Crystal record: V6AlSn (P3)

This crystal was built from V6AlSn (Pm-3) by rearranging the Al and Sn atoms into a pattern of space group P3.

Method
The geometry is from r2SCAN (our DFT code, 500 eV cutoff) under symmetry constraints. Single-point runs followed with the hybrid HSE06 (our DFT code). Values from PBEsol (our DFT code) follow a separate relaxation.

Computing times, on virtual CPUs of a shared AMD EPYC server
Method | k-points | One run
r2SCAN (our DFT code) | 5×5×4 | 3.1 min on 1 CPU
r2SCAN (VASP) | 5×5×4 | not given
PBEsol (our DFT code) | 5×5×4 | 1.7 min on 1 CPU
r2SCAN+D3(BJ)-ATM (our DFT code) | 5×5×4 | 2.2 min on 1 CPU
HSE06 (our DFT code) | 5×5×4 | 3 min on 12 CPUs
HSEsol (our DFT code) | 5×5×4 | 2.5 min on 12 CPUs
One run is the wall time to compute the 24-atom cell from scratch, at fixed geometry with those k-points, plus any analysis of its bands, orbitals and charges, which differs between methods.

HSE06 tends to make a metal's bands too wide and its moments too large, so a GGA is often nearer to measurement. The density of states is a broadened average over interpolated bands, and can be 20% or more from the value at the Fermi level itself.

Structure
data_V6AlSn
_symmetry_space_group_name_H-M 'P3'
_symmetry_Int_Tables_number 143
_cell_length_a 6.902
_cell_length_b 6.902
_cell_length_c 8.381
_cell_angle_alpha 90
_cell_angle_beta 90
_cell_angle_gamma 120
loop_
_atom_site_label
_atom_site_fract_x
_atom_site_fract_y
_atom_site_fract_z
Al1 0 0 0.0113
Al2 0.6667 0.3333 0.3226
Sn1 0.3333 0.6667 0.6675
V1 0.4165 0.0928 0.0781
V2 0.0633 0.4097 0.4101
V3 0.2553 0.0149 0.766
V4 0.3318 0.3905 0.9159
V5 0.259 0.2496 0.2521
V6 0.4342 0.3303 0.5779
Al3 0.6667 0.3333 0.8319
Sn2 0.3333 0.6667 0.1598
Sn3 0 0 0.507

Stability
At 0 K, PBEsol finds no imaginary vibration at the zone centre.

Properties
Property | r2SCAN | HSE06 | PBEsol
Formation energy (eV/atom) | −0.148 | n/a | −0.133
Volume per atom (Å³) | 14.41 | n/a | 14.11
Density of states within 0.4 eV of E_F (states/eV per atom) | 1.20 | 0.82 | 1.30

It has no band gap in r2SCAN, and the states at the Fermi level are mainly V d. It has none in HSE06 or HSEsol either.